Relaxed structures: Cd4Hg2S3Se3

One point defect at a time was put into Cd4Hg2S3Se3: Cd vacancy (site 4 of 4); Hg interstitial. The perfect cell has 24 atoms. Its lattice was held, and the atoms relaxed.

Cd4Hg2S3Se3 (Pmm2), relaxed in SOGGA11 (VASP):
{"group": "Pmm2", "cell": {"a": 4.397, "b": 4.399, "c": 18.668}, "sites": [["Cd", "1b", 0, 0.5, 0.3293], ["Cd", "1c", 0.5, 0, 0.1558], ["Cd", "1c", 0.5, 0, 0.5032], ["Cd", "1c", 0.5, 0, 0.8372], ["Hg", "1b", 0, 0.5, 0.6775], ["Hg", "1b", 0, 0.5, 0.9964], ["S", "1a", 0, 0, 0.9161], ["S", "1d", 0.5, 0.5, 0.077], ["S", "1d", 0.5, 0.5, 0.7585], ["Se", "1a", 0, 0, 0.2427], ["Se", "1a", 0, 0, 0.5899], ["Se", "1d", 0.5, 0.5, 0.4164]]}

Cd4Hg2S3Se3 (Pmm2), relaxed in r2SCAN+D3(BJ)-ATM (our DFT code):
{"group": "Pmm2", "cell": {"a": 4.251, "b": 4.253, "c": 17.893}, "sites": [["Cd", "1b", 0, 0.5, 0.1622], ["Cd", "1b", 0, 0.5, 0.4966], ["Cd", "1b", 0, 0.5, 0.8454], ["Cd", "1c", 0.5, 0, 0.6712], ["Hg", "1c", 0.5, 0, 0.004], ["Hg", "1c", 0.5, 0, 0.3207], ["S", "1a", 0, 0, 0.0842], ["S", "1d", 0.5, 0.5, 0.2402], ["S", "1d", 0.5, 0.5, 0.9236], ["Se", "1a", 0, 0, 0.4097], ["Se", "1a", 0, 0, 0.7583], ["Se", "1d", 0.5, 0.5, 0.5839]]}

A neutral Cd vacancy (site 4 of 4) in Cd4Hg2S3Se3 (Pmm2), 24-atom cell, relaxed in r2SCAN (our DFT code):
23
Lattice="4.2679 4.2687 0 4.2679 -4.2687 0 -4.2679 0 -17.9735" pbc="T T T"
S -0.001 -2.134 -16.658
S 0.001 2.134 -16.658
Cd 2.134 -2.134 -15.274
Cd 2.134 2.134 -15.271
Se -2.134 0.001 -13.651
Se 2.134 -0.001 -13.651
Cd 0 0 -12.072
Cd 4.268 0 -12.072
Se 0.001 -2.134 -10.471
Se -0.001 2.134 -10.471
Cd 2.134 -2.134 -8.862
Cd 2.134 2.134 -8.866
Se 2.134 0.002 -7.298
Se 6.402 -0.002 -7.298
Hg 0 0 -5.57
Hg 4.268 0 -5.57
S 4.243 -2.134 -4.27
S 4.293 2.134 -4.27
Cd 2.134 2.134 -2.904
S 2.134 -0.027 -1.561
S 6.402 0.027 -1.561
Hg 0 0 -0.258
Hg 4.268 0 -0.258

A neutral Cd vacancy (site 4 of 4) in Cd4Hg2S3Se3 (Pmm2), 24-atom cell, relaxed in PBEsol (our DFT code):
23
Lattice="4.2304 4.2311 0 4.2304 -4.2311 0 -4.2304 0 -17.8234" pbc="T T T"
S 0 -2.116 -16.528
S 0 2.116 -16.528
Cd 2.115 -2.116 -15.15
Cd 2.115 2.116 -15.149
Se -2.115 0 -13.54
Se 2.115 0 -13.54
Cd 0 0 -11.971
Cd 4.23 0 -11.971
Se 0.002 -2.116 -10.381
Se -0.002 2.116 -10.381
Cd 2.115 -2.116 -8.783
Cd 2.115 2.116 -8.789
Se 2.115 0.003 -7.228
Se 6.346 -0.003 -7.228
Hg 0 0 -5.525
Hg 4.23 0 -5.525
S 4.197 -2.116 -4.223
S 4.263 2.116 -4.223
Cd 2.115 2.116 -2.877
S 2.115 -0.037 -1.56
S 6.346 0.037 -1.56
Hg 0 0 -0.252
Hg 4.23 0 -0.252

A neutral Cd vacancy (site 4 of 4) in Cd4Hg2S3Se3 (Pmm2), 24-atom cell, relaxed in SOGGA11 (VASP):
23
Lattice="4.3995 4.3965 0 4.3995 -4.3965 0 -4.3995 0 -18.6676" pbc="T T T"
S -0.011 -2.198 -17.196
S 0.011 2.198 -17.196
Cd 2.2 -2.198 -15.778
Cd 2.2 2.198 -15.759
Se -2.2 0.005 -14.127
Se 2.2 -0.005 -14.127
Cd 0 0 -12.524
Cd 4.399 0 -12.524
Se -0.006 -2.198 -10.903
Se 0.006 2.198 -10.903
Cd 2.2 -2.198 -9.29
Cd 2.2 2.198 -9.265
Se 2.2 -0.012 -7.685
Se 6.599 0.012 -7.685
Hg 0 0 -5.957
Hg 4.399 0 -5.957
S 4.545 -2.198 -4.647
S 4.254 2.198 -4.647
Cd 2.2 2.198 -3.033
S 6.599 -0.138 -1.434
S 2.2 0.138 -1.434
Hg 0 0 -0.124
Hg 4.399 0 -0.124

A neutral Cd vacancy (site 4 of 4) in Cd4Hg2S3Se3 (Pmm2), 24-atom cell, relaxed in r2SCAN+D3(BJ)-ATM (our DFT code):
23
Lattice="4.2515 4.2526 0 4.2515 -4.2526 0 -4.2515 0 -17.893" pbc="T T T"
S 0.003 -2.126 -16.603
S -0.003 2.126 -16.603
Cd 2.126 -2.126 -15.212
Cd 2.126 2.126 -15.219
Se -2.126 -0.002 -13.597
Se 2.126 0.002 -13.597
Cd 0 0 -12.018
Cd 4.251 0 -12.018
Se 0.003 -2.126 -10.418
Se -0.003 2.126 -10.418
Cd 2.126 -2.126 -8.807
Cd 2.126 2.126 -8.819
Se 2.126 0.005 -7.245
Se 6.377 -0.005 -7.245
Hg 0 0 -5.522
Hg 4.251 0 -5.522
S 4.201 -2.126 -4.217
S 4.302 2.126 -4.217
Cd 2.126 2.126 -2.887
S 2.126 -0.057 -1.59
S 6.377 0.057 -1.59
Hg 0 0 -0.278
Hg 4.251 0 -0.278

A neutral Cd vacancy (site 4 of 4) in Cd4Hg2S3Se3 (Pmm2), 24-atom cell, relaxed in LDA (CP2K):
23
Lattice="4.2035 4.203 0 4.2035 -4.203 0 -4.2035 0 -17.7023" pbc="T T T"
S 0.008 -2.102 -16.455
S -0.008 2.102 -16.455
Cd 2.102 2.102 -15.071
Cd 2.102 -2.102 -15.05
Se -2.102 -0.005 -13.455
Se 2.102 0.005 -13.455
Cd 0 0 -11.886
Cd 4.203 0 -11.886
Se 0.007 -2.102 -10.298
Se -0.007 2.102 -10.298
Cd 2.102 -2.102 -8.689
Cd 2.102 2.102 -8.718
Se 2.102 0.011 -7.144
Se 6.305 -0.011 -7.144
Hg 0 0 -5.459
Hg 4.203 0 -5.459
S 4.12 -2.102 -4.144
S 4.287 2.102 -4.144
Cd 2.102 2.102 -2.854
S 2.102 -0.093 -1.609
S 6.305 0.093 -1.609
Hg 0 0 -0.287
Hg 4.203 0 -0.287

A neutral Hg interstitial in Cd4Hg2S3Se3 (Pmm2), 24-atom cell, relaxed in r2SCAN (our DFT code):
25
Lattice="4.2679 4.2687 0 4.2679 -4.2687 0 -4.2679 0 -17.9735" pbc="T T T"
Hg -0.07 -0.121 -17.902
S -0.07 -2.296 -16.628
S -0.07 2.054 -16.628
Cd 2.064 -2.255 -15.253
Cd 2.064 2.014 -15.253
Se -2.201 -0.121 -13.742
Se 2.061 -0.121 -13.742
Cd -0.07 -0.12 -12.209
Cd 4.198 -0.119 -12.211
Se -0.07 -2.253 -10.686
Se -0.07 2.014 -10.686
Cd 2.064 -2.253 -9.088
Cd 2.064 2.015 -9.088
Se 2.194 -0.119 -7.329
Se 6.203 -0.119 -7.329
Hg 4.198 -2.61 -7.026
Hg 4.198 2.371 -7.025
Hg 4.198 -0.122 -4.676
S 4.198 -2.453 -4.205
S 4.198 2.209 -4.205
Cd 2.064 -2.256 -2.806
Cd 2.064 2.013 -2.806
S 2.112 -0.122 -1.449
S 6.285 -0.122 -1.449
Hg 4.198 4.148 -0.147

A neutral Hg interstitial in Cd4Hg2S3Se3 (Pmm2), 24-atom cell, relaxed in PBEsol (our DFT code):
25
Lattice="4.2304 4.2311 0 4.2304 -4.2311 0 -4.2304 0 -17.8234" pbc="T T T"
S -0.069 -2.255 -16.488
S -0.069 2.016 -16.488
Cd 2.046 -2.235 -15.125
Cd 2.046 1.996 -15.125
Se -2.185 -0.12 -13.613
Se 2.047 -0.12 -13.613
Cd -0.069 -0.119 -12.098
Cd 4.161 -0.119 -12.09
Se -0.069 -2.23 -10.569
Se -0.069 1.992 -10.569
Cd 2.046 -2.234 -8.989
Cd 2.046 1.997 -8.989
Se 2.188 -0.119 -7.231
Se 6.135 -0.119 -7.231
Hg 4.161 -2.618 -6.941
Hg 4.161 2.38 -6.941
Hg 4.161 -0.12 -4.786
S 4.161 -2.436 -4.186
S 4.161 2.195 -4.187
Cd 2.046 -2.236 -2.806
Cd 2.046 1.996 -2.806
S 2.072 -0.12 -1.451
S 6.251 -0.12 -1.451
Hg 4.161 4.111 -0.102
Hg 4.161 -0.12 -0.003

A neutral Hg interstitial in Cd4Hg2S3Se3 (Pmm2), 24-atom cell, relaxed in r2SCAN+D3(BJ)-ATM (our DFT code):
25
Lattice="4.2515 4.2526 0 4.2515 -4.2526 0 -4.2515 0 -17.893" pbc="T T T"
Hg -0.069 -0.12 -17.777
S -0.069 -2.306 -16.559
S -0.069 2.066 -16.559
Cd 2.056 -2.246 -15.189
Cd 2.056 2.006 -15.189
Se -2.187 -0.12 -13.68
Se 2.048 -0.12 -13.68
Cd 4.182 -0.12 -12.161
Cd -0.069 -0.12 -12.144
Se -0.069 -2.249 -10.631
Se -0.069 2.009 -10.631
Cd 2.056 -2.246 -9.04
Cd 2.056 2.007 -9.04
Se 2.194 -0.119 -7.28
Se 6.17 -0.119 -7.28
Hg 4.182 -2.61 -6.988
Hg 4.182 2.371 -6.988
Hg 4.182 -0.121 -4.674
S 4.182 -2.454 -4.193
S 4.182 2.213 -4.193
Cd 2.056 -2.247 -2.8
Cd 2.056 2.006 -2.8
S 2.123 -0.121 -1.446
S 6.241 -0.121 -1.446
Hg 4.182 4.132 -0.203

A neutral Hg interstitial in Cd4Hg2S3Se3 (Pmm2), 24-atom cell, relaxed in LDA (CP2K):
25
Lattice="4.2035 4.203 0 4.2035 -4.203 0 -4.2035 0 -17.7023" pbc="T T T"
S -0.069 -2.242 -16.382
S -0.069 2.005 -16.381
Cd 2.033 -2.22 -15.017
Cd 2.034 1.983 -15.017
Se -2.171 -0.119 -13.513
Se 2.034 -0.119 -13.513
Cd -0.069 -0.119 -12.008
Cd 4.135 -0.119 -12.002
Se -0.069 -2.216 -10.488
Se -0.069 1.979 -10.488
Cd 2.033 -2.22 -8.915
Cd 2.033 1.983 -8.915
Se 2.186 -0.119 -7.162
Se 6.084 -0.119 -7.162
Hg 4.135 -2.633 -6.882
Hg 4.135 2.396 -6.882
Hg 4.135 -0.119 -4.833
S 4.135 -2.433 -4.174
S 4.135 2.195 -4.174
Cd 2.033 -2.22 -2.799
Cd 2.033 1.983 -2.799
S 2.062 -0.119 -1.438
S 6.207 -0.119 -1.438
Hg 4.135 4.084 -0.11
Hg 4.135 -0.118 -0.002
